Relaxed structures: TaW2Mo2C5

Shear strain was applied to TaW2Mo2C5 between [0001] and [1-100]. The strain is the decrease of the right angle between them, in hundredths of a radian. Only the atoms relaxed in the strained cells.

TaW2Mo2C5 (P3m1), relaxed in r2SCAN:
{"group": "P3m1", "cell": {"a": 2.934, "c": 28.397}, "sites": [["C", "1c", "2/3", "1/3", 0.0505], ["C", "1c", "2/3", "1/3", 0.1496], ["C", "1c", "2/3", "1/3", 0.2487], ["C", "1c", "2/3", "1/3", 0.3468], ["C", "1c", "2/3", "1/3", 0.4525], ["C", "1c", "2/3", "1/3", 0.5508], ["C", "1c", "2/3", "1/3", 0.6498], ["C", "1c", "2/3", "1/3", 0.7487], ["C", "1c", "2/3", "1/3", 0.8468], ["C", "1c", "2/3", "1/3", 0.9524], ["Mo", "1a", 0, 0, 0.0003], ["Mo", "1a", 0, 0, 0.299], ["Mo", "1a", 0, 0, 0.6], ["Mo", "1a", 0, 0, 0.7989], ["Ta", "1a", 0, 0, 0.3996], ["Ta", "1a", 0, 0, 0.8996], ["W", "1a", 0, 0, 0.0997], ["W", "1a", 0, 0, 0.1995], ["W", "1a", 0, 0, 0.5006], ["W", "1a", 0, 0, 0.6995]]}

TaW2Mo2C5 (P3m1), relaxed in PBEsol:
{"group": "P3m1", "cell": {"a": 2.916, "c": 28.299}, "sites": [["C", "1c", "2/3", "1/3", 0.0503], ["C", "1c", "2/3", "1/3", 0.1496], ["C", "1c", "2/3", "1/3", 0.2489], ["C", "1c", "2/3", "1/3", 0.3468], ["C", "1c", "2/3", "1/3", 0.4525], ["C", "1c", "2/3", "1/3", 0.5509], ["C", "1c", "2/3", "1/3", 0.6497], ["C", "1c", "2/3", "1/3", 0.7488], ["C", "1c", "2/3", "1/3", 0.8468], ["C", "1c", "2/3", "1/3", 0.9524], ["Mo", "1a", 0, 0, 0.0003], ["Mo", "1a", 0, 0, 0.2989], ["Mo", "1a", 0, 0, 0.6001], ["Mo", "1a", 0, 0, 0.7989], ["Ta", "1a", 0, 0, 0.3996], ["Ta", "1a", 0, 0, 0.8996], ["W", "1a", 0, 0, 0.0997], ["W", "1a", 0, 0, 0.1995], ["W", "1a", 0, 0, 0.5007], ["W", "1a", 0, 0, 0.6995]]}

TaW2Mo2C5 (P3m1), +1.5% shear strain between [0001] and [1-100], relaxed in r2SCAN:
{"group": "Cm", "cell": {"a": 5.081, "b": 2.934, "c": 28.397, "beta": 90.86}, "sites": [["C", "2a", 0.3311, 0, 0.9524], ["C", "2a", 0.3315, 0, 0.4525], ["C", "2a", 0.3317, 0, 0.0505], ["C", "2a", 0.3329, 0, 0.5508], ["C", "2a", 0.3331, 0, 0.1496], ["C", "2a", 0.3336, 0, 0.6498], ["C", "2a", 0.3346, 0, 0.2487], ["C", "2a", 0.3348, 0, 0.7487], ["C", "2a", 0.3351, 0, 0.3468], ["C", "2a", 0.3354, 0, 0.8468], ["Mo", "2a", 0.0014, 0, 0.299], ["Mo", "2a", 0.0016, 0, 0.7989], ["Mo", "2a", 0.4982, 0.5, 0.0003], ["Mo", "2a", 0.4999, 0.5, 0.6], ["Ta", "2a", 0.4995, 0.5, 0.3996], ["Ta", "2a", 0.4997, 0.5, 0.8996], ["W", "2a", 0.0005, 0, 0.1995], ["W", "2a", 0.0008, 0, 0.6995], ["W", "2a", 0.499, 0.5, 0.0997], ["W", "2a", 0.499, 0.5, 0.5006]]}

TaW2Mo2C5 (P3m1), +1.5% shear strain between [0001] and [1-100], relaxed in PBEsol:
{"group": "Cm", "cell": {"a": 5.051, "b": 2.916, "c": 28.3, "beta": 90.86}, "sites": [["C", "2a", 0.3312, 0, 0.9524], ["C", "2a", 0.3316, 0, 0.4525], ["C", "2a", 0.3318, 0, 0.0503], ["C", "2a", 0.3329, 0, 0.5509], ["C", "2a", 0.3331, 0, 0.1496], ["C", "2a", 0.3336, 0, 0.6497], ["C", "2a", 0.3345, 0, 0.2489], ["C", "2a", 0.3347, 0, 0.7488], ["C", "2a", 0.335, 0, 0.3468], ["C", "2a", 0.3353, 0, 0.8468], ["Mo", "2a", 0.0013, 0, 0.2989], ["Mo", "2a", 0.0015, 0, 0.7989], ["Mo", "2a", 0.4983, 0.5, 0.0003], ["Mo", "2a", 0.4999, 0.5, 0.6001], ["Ta", "2a", 0.4995, 0.5, 0.3996], ["Ta", "2a", 0.4997, 0.5, 0.8996], ["W", "2a", 0.0004, 0, 0.1995], ["W", "2a", 0.0007, 0, 0.6995], ["W", "2a", 0.4991, 0.5, 0.0997], ["W", "2a", 0.4991, 0.5, 0.5007]]}

TaW2Mo2C5 (P3m1), +3% shear strain between [0001] and [1-100], relaxed in r2SCAN:
{"group": "Cm", "cell": {"a": 5.082, "b": 2.934, "c": 28.4, "beta": 91.72}, "sites": [["C", "2a", 0.3288, 0, 0.9524], ["C", "2a", 0.3296, 0, 0.4525], ["C", "2a", 0.3302, 0, 0.0505], ["C", "2a", 0.3325, 0, 0.5508], ["C", "2a", 0.333, 0, 0.1496], ["C", "2a", 0.3341, 0, 0.6498], ["C", "2a", 0.3359, 0, 0.2487], ["C", "2a", 0.3364, 0, 0.7487], ["C", "2a", 0.3372, 0, 0.3468], ["C", "2a", 0.3378, 0, 0.8468], ["Mo", "2a", 0.0028, 0, 0.299], ["Mo", "2a", 0.0032, 0, 0.7989], ["Mo", "2a", 0.4962, 0.5, 0.0003], ["Mo", "2a", 0.4997, 0.5, 0.6001], ["Ta", "2a", 0.4986, 0.5, 0.3996], ["Ta", "2a", 0.4989, 0.5, 0.8996], ["W", "2a", 0.0009, 0, 0.1995], ["W", "2a", 0.0016, 0, 0.6995], ["W", "2a", 0.4979, 0.5, 0.5006], ["W", "2a", 0.498, 0.5, 0.0997]]}

TaW2Mo2C5 (P3m1), +3% shear strain between [0001] and [1-100], relaxed in PBEsol:
{"group": "Cm", "cell": {"a": 5.052, "b": 2.916, "c": 28.303, "beta": 91.72}, "sites": [["C", "2a", 0.329, 0, 0.9524], ["C", "2a", 0.3298, 0, 0.4525], ["C", "2a", 0.3303, 0, 0.0503], ["C", "2a", 0.3325, 0, 0.5509], ["C", "2a", 0.333, 0, 0.1496], ["C", "2a", 0.3341, 0, 0.6497], ["C", "2a", 0.3358, 0, 0.2488], ["C", "2a", 0.3363, 0, 0.7488], ["C", "2a", 0.337, 0, 0.3467], ["C", "2a", 0.3376, 0, 0.8468], ["Mo", "2a", 0.0026, 0, 0.2989], ["Mo", "2a", 0.0031, 0, 0.7989], ["Mo", "2a", 0.4964, 0.5, 0.0003], ["Mo", "2a", 0.4997, 0.5, 0.6001], ["Ta", "2a", 0.4987, 0.5, 0.3996], ["Ta", "2a", 0.499, 0.5, 0.8996], ["W", "2a", 0.0008, 0, 0.1995], ["W", "2a", 0.0015, 0, 0.6995], ["W", "2a", 0.498, 0.5, 0.0997], ["W", "2a", 0.4981, 0.5, 0.5007]]}

TaW2Mo2C5 (P3m1), +4.5% shear strain between [0001] and [1-100], relaxed in r2SCAN:
{"group": "Cm", "cell": {"a": 5.082, "b": 2.934, "c": 28.404, "beta": 92.58}, "sites": [["C", "2a", 0.3262, 0, 0.9524], ["C", "2a", 0.3275, 0, 0.4525], ["C", "2a", 0.3284, 0, 0.0505], ["C", "2a", 0.3321, 0, 0.5508], ["C", "2a", 0.3329, 0, 0.1496], ["C", "2a", 0.3347, 0, 0.6498], ["C", "2a", 0.3375, 0, 0.2487], ["C", "2a", 0.3384, 0, 0.7487], ["C", "2a", 0.3396, 0, 0.3467], ["C", "2a", 0.3407, 0, 0.8468], ["Mo", "2a", 0.0044, 0, 0.299], ["Mo", "2a", 0.0053, 0, 0.799], ["Mo", "2a", 0.4939, 0.5, 0.0003], ["Mo", "2a", 0.4995, 0.5, 0.6001], ["Ta", "2a", 0.4972, 0.5, 0.3996], ["Ta", "2a", 0.4977, 0.5, 0.8996], ["W", "2a", 0.0014, 0, 0.1995], ["W", "2a", 0.0026, 0, 0.6995], ["W", "2a", 0.4967, 0.5, 0.5006], ["W", "2a", 0.4967, 0.5, 0.0997]]}

TaW2Mo2C5 (P3m1), +4.5% shear strain between [0001] and [1-100], relaxed in PBEsol:
{"group": "Cm", "cell": {"a": 5.052, "b": 2.916, "c": 28.307, "beta": 92.58}, "sites": [["C", "2a", 0.3268, 0, 0.9524], ["C", "2a", 0.328, 0, 0.4525], ["C", "2a", 0.3287, 0, 0.0503], ["C", "2a", 0.3322, 0, 0.5509], ["C", "2a", 0.3329, 0, 0.1496], ["C", "2a", 0.3347, 0, 0.6497], ["C", "2a", 0.3372, 0, 0.2488], ["C", "2a", 0.3381, 0, 0.7488], ["C", "2a", 0.339, 0, 0.3467], ["C", "2a", 0.3401, 0, 0.8467], ["Mo", "2a", 0.0039, 0, 0.2989], ["Mo", "2a", 0.0048, 0, 0.7989], ["Mo", "2a", 0.4942, 0.5, 0.0003], ["Mo", "2a", 0.4996, 0.5, 0.6001], ["Ta", "2a", 0.4977, 0.5, 0.3996], ["Ta", "2a", 0.498, 0.5, 0.8996], ["W", "2a", 0.0012, 0, 0.1995], ["W", "2a", 0.0023, 0, 0.6995], ["W", "2a", 0.4968, 0.5, 0.0997], ["W", "2a", 0.4969, 0.5, 0.5007]]}
